Relaxed structures: FeRhSe2

The amount of Te in FeRhSe2 was varied, by putting it in place of one Se atom in cells of 32, 16 and 8 atoms. In each cell the atoms and the lattice relaxed.

Te substituting for Se in FeRhSe2 (P-4m2), 6.25% Te, spin-polarized, relaxed in rVV10 (doubtful):
{"group": "Fmm2", "cell": {"a": 15.363, "b": 15.449, "c": 11.181}, "sites": [["Fe", "8c", 0, 0.125, 0.6266], ["Fe", "8c", 0, 0.1274, 0.1321], ["Fe", "16e", 0.2497, 0.1253, 0.1279], ["Rh", "8d", 0.125, 0, 0.623], ["Rh", "8d", 0.1252, 0, 0.1281], ["Rh", "16e", 0.1255, 0.2498, 0.6234], ["Se", "4a", 0, 0, 0.4877], ["Se", "8b", 0.25, 0.25, 0.4875], ["Se", "8c", 0, 0.2498, 0.489], ["Se", "8d", 0.2488, 0, 0.99], ["Se", "16e", 0.125, 0.1251, 0.7587], ["Se", "16e", 0.1256, 0.1261, 0.2616], ["Te", "4a", 0, 0, 0.9731]]}

Te substituting for Se in FeRhSe2 (P-4m2), 6.25% Te, spin-polarized, relaxed in r2SCAN+D3(BJ) (doubtful):
{"group": "Fmm2", "cell": {"a": 14.956, "b": 14.97, "c": 11.264}, "sites": [["Fe", "8c", 0, 0.1251, 0.6241], ["Fe", "8c", 0, 0.1263, 0.1292], ["Fe", "16e", 0.2496, 0.1251, 0.1248], ["Rh", "8d", 0.1253, 0, 0.1268], ["Rh", "8d", 0.1255, 0, 0.624], ["Rh", "16e", 0.1259, 0.2496, 0.1255], ["Se", "4a", 0, 0, 0.4812], ["Se", "8b", 0.25, 0.25, 0.4812], ["Se", "8c", 0, 0.2498, 0.4834], ["Se", "8d", 0.2494, 0, 0.9817], ["Se", "16e", 0.1246, 0.1247, 0.7675], ["Se", "16e", 0.126, 0.1253, 0.2703], ["Te", "4a", 0, 0, 0.9656]]}

Te substituting for Se in FeRhSe2 (P-4m2), 12.5% Te, spin-polarized, relaxed in rVV10 (doubtful):
16
Lattice="3.8455 3.8787 5.6334 -3.8455 3.8787 -5.6334 -3.8455 3.8787 5.6334" pbc="T T T"
Se -1.922 3.882 -1.513
Rh -1.921 1.939 -0.014
Fe -3.846 3.883 -0.037
Rh -5.757 5.818 0.007
Rh -1.934 5.818 0.007
Se -3.846 5.818 1.529
Se 0 5.818 1.508
Te 0 1.939 1.723
Se -1.923 3.875 4.121
Se 1.923 3.875 4.121
Se -1.923 7.761 4.121
Fe 0 3.875 5.596
Rh -1.924 5.818 5.619
Fe -3.846 7.791 5.576
Se 0 5.818 7.125
Fe 0 7.724 11.209

Te substituting for Se in FeRhSe2 (P-4m2), 12.5% Te, spin-polarized, relaxed in r2SCAN+D3(BJ) (doubtful):
16
Lattice="3.7427 3.7506 5.6819 -3.7427 3.7506 -5.6819 -3.7427 3.7506 5.6819" pbc="T T T"
Se -1.877 3.755 -1.626
Rh -1.851 1.875 -0.016
Fe -3.743 3.755 -0.013
Rh -1.869 5.626 -0.005
Se -3.743 5.626 1.605
Se 0 5.626 1.61
Te 0 1.875 1.82
Se -1.866 3.747 4.056
Se 1.866 3.747 4.056
Se -1.866 7.505 4.056
Fe 0 3.746 5.669
Rh -1.891 5.626 5.666
Fe -3.743 7.523 5.662
Rh -1.874 9.377 5.677
Fe -3.743 11.231 5.662
Se 0 5.626 7.257

Te substituting for Se in FeRhSe2 (P-4m2), 25% Te, relaxed in rVV10:
8
Lattice="-3.8652 3.9289 0 -3.8652 -3.9289 0 3.8652 0 5.552" pbc="T T T"
Se -3.865 1.964 1.39
Te -3.865 -1.964 1.642
Se -1.933 0 4.109
Se 1.933 0 4.109
Rh -1.922 -1.964 5.51
Fe 0 0.036 5.522
Rh -1.943 1.964 5.51
Fe 0 3.893 5.522

Te substituting for Se in FeRhSe2 (P-4m2), 25% Te, relaxed in r2SCAN+D3(BJ):
8
Lattice="-3.795 3.8608 0 -3.795 -3.8608 0 3.795 0 5.4859" pbc="T T T"
Se -3.795 1.93 1.354
Te -3.795 -1.93 1.599
Se -1.897 0 4.081
Se 1.897 0 4.081
Rh -1.891 -1.93 5.442
Rh -1.904 1.93 5.442
Fe 0 0.034 5.458
Fe 0 3.827 5.458
